Crystal record: CrVO2F4 (P31)

The starting structure is that of VOF2 (P31), with the V on one of its sites replaced by Cr.

VASP relaxed the atoms and the lattice in PBE+U, with PBE PAW potentials (O, F, V_pv, Cr_pv), a 520 eV cutoff, Gaussian smearing of 0.05 eV, U = 3.25 eV on V d, U = 3.7 eV on Cr d and 5×5×2 k-points along the computed cell's own vectors. r2SCAN was run once at that geometry, with no U, from the same starting spins. Its potential for Cr has the 3p shell in the core. The spins are collinear and spin–orbit coupling is left out, so no moment has an orbital part. An atom's moment is the part within a sphere round it, so the atoms' moments needn't add up to the cell's. In a test, such moments on V to Ni lay typically 0.2 to 0.4 μB from measured ordered moments. In a test, a search of spin orders like the one below ended with antiparallel spins for three in four known antiferromagnets, and with parallel ones for seven in eight ferromagnets.

Computing times, on virtual CPUs of a shared server
Method | k-points | Work | Runs | Total CPU time
PBE+U (VASP) | 5×5×2 | 1 cell of 24 atoms, relaxed | 7 | 12 h
r2SCAN (VASP) | 5×5×2 | 1 cell of 24 atoms, fixed geometry | 1 | 93 min
A total includes any relaxation, mostly from another method's geometry, and further runs for band edges, spin states, other properties or references, whose cells and meshes can differ.

A machine-learned potential finds that the relaxed structure, once disturbed, distorts and gains about 18 meV per atom or more. The PBE+U formation energy is against the pure elements, each relaxed by the same method but with no U on V or Cr. It includes the fitted corrections of Wang et al. (2021) that the Materials Project uses: −0.687 eV for each O, −0.462 eV for each F, −1.700 eV for each V and −1.999 eV for each Cr. In a test on known compounds, such values lay typically 0.05 eV per atom from measured enthalpies, and over 0.18 in one case of ten. It doesn't show whether the crystal is stable against other compounds.

Property | Method and value
Net spin moment of the 24-atom cell | PBE+U gives 9.00 μB, r2SCAN gives 9.00 μB
Formation energy | PBE+U gives −2.620 eV/atom
Volume | PBE+U gives 12.58 Å³ per atom

In PBE+U the state given has parallel spins, and a gap at the computed k-points. Its spins started with sizes of 3 μB on V and 4 μB on Cr. The crystal was first relaxed from a start with parallel spins, and two other patterns of signs were then tried at that geometry. The first state is the one given. The nearest other had parallel spins, with a net moment of 9.00 μB for this cell, and lay 132 meV per atom of Cr or V above it. An order that wasn't tried may lie lower. The relaxation kept the symmetry of the atoms and their starting spins. Any distortions of under 0.02 Å were then averaged out.

The crystal is trigonal, P31 (No. 144), with a = 5.125 Å, c = 13.272 Å. These and the sites are of the conventional cell, and the computed one has 24 atoms.

Element | Site | Position | Spin moment in PBE+U (μB) | Spin moment in r2SCAN (μB)
O | 3a | 0.3933, 0.0801, 0.2513 | −0.18 | −0.21
O | 3a | 0.3183, 0.7579, 0.0834 | −0.22 | −0.22
F | 3a | 0.0344, 0.0807, 0.7523 | 0.00 | 0.00
F | 3a | 0.7163, 0.3484, 0.0861 | 0.01 | 0.02
F | 3a | 0.2792, 0.0254, 0.9141 | 0.00 | 0.00
F | 3a | 0.0901, 0.4215, 0.9176 | 0.00 | 0.01
V | 3a | 0.3137, 0.3070, 0.3310 | 1.19 | 1.13
Cr | 3a | 0.0099, 0.6236, 0.4975 | 2.18 | 2.22